Relaxed structures: HfGeSiN4

In HfGeSiN4, one Si atom in 4 was replaced by Al or Sb. All runs used one cell of 28 atoms, in which the atoms and the lattice relaxed.

HfGeSiN4 (I212121), relaxed in r2SCAN (VASP):
{"group": "I2_12_12_1", "cell": {"a": 6.07, "b": 6.937, "c": 7.388}, "sites": [["Ge", "4c", 0, 0.25, 0.1626], ["Hf", "4a", 0.092, 0.5, 0.75], ["N", "8d", 0.0092, 0.035, 0.0177], ["N", "8d", 0.2353, 0.2277, 0.7025], ["Si", "4b", 0.25, 0.0993, 0.5]]}

HfGeSiN4 (I212121), relaxed in GAM (VASP) (doubtful: it relaxed to a cell whose proportions differ from the given one's by over 8%):
{"group": "I2_12_12_1", "cell": {"a": 6.492, "b": 6.855, "c": 7.391}, "sites": [["Ge", "4c", 0, 0.25, 0.1581], ["Hf", "4a", 0.0904, 0.5, 0.75], ["N", "8d", 0.0292, 0.0359, 0.006], ["N", "8d", 0.2477, 0.245, 0.3003], ["Si", "4b", 0.25, 0.1056, 0.5]]}

Al substituting for Si in HfGeSiN4 (I212121), 1 in 4, relaxed in r2SCAN (VASP):
28
Lattice="0 6.0829 0.03 6.9535 0 0 0 -0.0391 -7.4623" pbc="T T T"
Hf 5.193 3.984 -7.433
Hf 1.727 5.092 -7.424
N 0.099 3.108 -7.206
N 6.812 5.986 -7.075
Ge 3.489 1.455 -6.799
N 4.992 1.424 -5.725
N 2.026 1.467 -5.716
Si 5.937 -0.029 -5.597
Al 0.974 3.012 -5.582
N 2.026 4.557 -5.447
N 4.992 4.6 -5.439
Ge 3.489 4.569 -4.364
N 6.812 0.039 -4.089
N 0.099 2.917 -3.957
Hf 1.727 0.932 -3.739
Hf 5.193 2.04 -3.73
N 3.633 0.079 -3.37
N 3.335 2.962 -3.357
Ge 6.945 4.52 -3.016
N 1.513 4.502 -1.968
Si 4.506 -0.01 -1.866
Si 2.442 3.032 -1.851
N 5.459 4.638 -1.939
N 5.459 1.426 -1.762
N 1.513 1.561 -1.733
Ge 6.945 1.543 -0.685
N 3.335 3.101 -0.345
N 3.633 5.984 -0.331

Al substituting for Si in HfGeSiN4 (I212121), 1 in 4, relaxed in PBEsol (Quantum ESPRESSO):
28
Lattice="0 5.9727 -0.0576 7.0529 0 0 0 0.0687 -7.385" pbc="T T T"
Hf 1.778 5.178 -7.338
N 0.146 3.186 -7.174
N 6.857 5.932 -7.106
Ge 3.559 1.551 -6.77
N 2.019 1.433 -5.805
N 5.051 1.528 -5.681
Al 1.038 3.038 -5.568
Si 5.977 0.052 -5.539
N 5.051 4.548 -5.454
N 2.019 4.643 -5.33
Ge 3.559 4.525 -4.365
N 6.857 0.144 -4.029
N 0.146 2.89 -3.961
Hf 1.778 0.898 -3.797
Hf 5.287 2.113 -3.667
N 3.328 2.909 -3.387
N 3.724 0.154 -3.336
Ge 0.022 4.508 -3.062
N 5.524 4.52 -2.071
N 1.527 4.5 -1.991
Si 2.431 3.004 -1.875
Si 4.598 0.017 -1.846
N 1.527 1.507 -1.759
N 5.524 1.487 -1.679
Ge 0.022 1.499 -0.688
N 3.328 3.098 -0.363
N 3.724 5.853 -0.414
Hf 5.287 3.894 -0.083

Sb substituting for Si in HfGeSiN4 (I212121), 1 in 4, relaxed in r2SCAN (VASP):
28
Lattice="0 6.3186 0.0357 7.3102 0 0 0 -0.0521 -7.1461" pbc="T T T"
Hf 5.364 4.005 -7.121
Hf 1.87 5.644 -7.053
N 7.201 3.07 -6.944
N 7.193 6.258 -6.78
Ge 3.784 1.444 -6.534
N 2.194 1.214 -5.6
N 5.261 1.422 -5.452
Si 6.238 -0.039 -5.36
Sb 1.149 3.12 -5.342
N 5.261 4.819 -5.231
N 2.194 5.026 -5.083
Ge 3.784 4.797 -4.149
N 7.193 -0.018 -3.903
N 7.201 3.17 -3.739
Hf 1.87 0.597 -3.631
Hf 5.364 2.236 -3.563
N 3.859 0.065 -3.212
N 3.506 3.162 -3.232
Ge 7.267 4.743 -2.784
Si 4.807 -0.013 -1.787
Si 2.494 3.146 -1.769
N 1.576 4.685 -1.819
N 5.718 4.844 -1.828
N 5.718 1.449 -1.709
N 1.576 1.608 -1.719
Ge 7.267 1.55 -0.753
N 3.506 3.13 -0.305
N 3.859 6.228 -0.325

Sb substituting for Si in HfGeSiN4 (I212121), 1 in 4, relaxed in PBEsol (Quantum ESPRESSO):
28
Lattice="0 6.1901 0.0772 7.3341 0 0 0 -0.0979 -7.1662" pbc="T T T"
Hf 5.379 3.865 -7.092
Hf 1.865 5.47 -7.071
N 7.287 3.021 -6.965
N 7.185 6.036 -6.759
Ge 3.779 1.359 -6.559
N 2.197 1.124 -5.619
N 5.283 1.41 -5.514
Si 6.242 -0.073 -5.375
Sb 1.185 3.022 -5.336
N 5.283 4.633 -5.158
N 2.197 4.919 -5.053
Ge 3.779 4.684 -4.113
N 7.185 0.007 -3.913
N 7.287 3.022 -3.707
Hf 1.865 0.573 -3.601
Hf 5.379 2.178 -3.58
N 3.906 0.101 -3.235
N 3.48 3.042 -3.222
Ge 7.28 4.62 -2.784
N 1.593 4.635 -1.866
Si 4.839 -0.024 -1.792
Si 2.486 3.071 -1.753
N 5.727 4.684 -1.83
N 5.727 1.457 -1.676
N 1.593 1.507 -1.64
Ge 7.28 1.521 -0.722
N 3.48 3.099 -0.284
N 3.906 6.04 -0.271

Sb substituting for Si in HfGeSiN4 (I212121), 1 in 4, relaxed in GAM (VASP) (doubtful: it relaxed to a cell whose proportions differ from the given one's by over 8%):
28
Lattice="0 6.9428 0.0218 7.1982 0 0 0 -0.042 -7.0734" pbc="T T T"
Hf 1.841 6.179 -7.048
N 6.947 3.233 -6.871
N 0.02 0.15 -6.737
Ge 3.727 1.617 -6.408
Si 6.201 -0.032 -5.305
N 5.199 1.418 -5.251
N 2.197 1.562 -5.327
Sb 1.082 3.44 -5.294
N 2.197 5.318 -5.262
N 5.199 5.462 -5.337
Ge 3.727 5.263 -4.18
N 0.02 6.73 -3.851
N 6.947 3.647 -3.718
Hf 1.841 0.701 -3.54
Hf 5.281 2.5 -3.52
N 3.562 3.625 -3.19
N 3.652 6.77 -3.113
Ge 7.148 5.206 -2.722
N 5.65 1.431 -1.851
N 1.524 1.969 -1.88
Si 4.691 -0.011 -1.768
Si 2.5 3.461 -1.757
N 5.65 5.491 -1.664
N 1.524 4.952 -1.635
Ge 7.148 1.716 -0.793
N 3.652 0.152 -0.402
N 3.562 3.297 -0.324
Hf 5.281 4.422 0.005
